Relaxed structures: CrAlO2Cl2

In CrAlO2Cl2, a fraction x of the Cr atoms was replaced by Mn. Every composition used one cell of 12 atoms with 2 of these sites, and the atoms and the lattice relaxed.

CrAlO2Cl2 (Pmm2), spin-polarized, relaxed in rVV10:
{"group": "Pmm2", "cell": {"a": 3.191, "b": 3.792, "c": 7.734}, "sites": [["Al", "1a", 0, 0, 0.1069], ["Cl", "1b", 0, 0.5, 0.6677], ["Cl", "1c", 0.5, 0, 0.3263], ["Cr", "1d", 0.5, 0.5, 0.8884], ["O", "1b", 0, 0.5, 0.056], ["O", "1c", 0.5, 0, 0.9547]]}

MnAlO2Cl2 (Pmm2), spin-polarized, relaxed in rVV10:
{"group": "Pmm2", "cell": {"a": 3.271, "b": 3.707, "c": 7.8}, "sites": [["Al", "1a", 0, 0, 0.1115], ["Cl", "1b", 0, 0.5, 0.6642], ["Cl", "1c", 0.5, 0, 0.3239], ["Mn", "1d", 0.5, 0.5, 0.888], ["O", "1b", 0, 0.5, 0.0592], ["O", "1c", 0.5, 0, 0.9532]]}
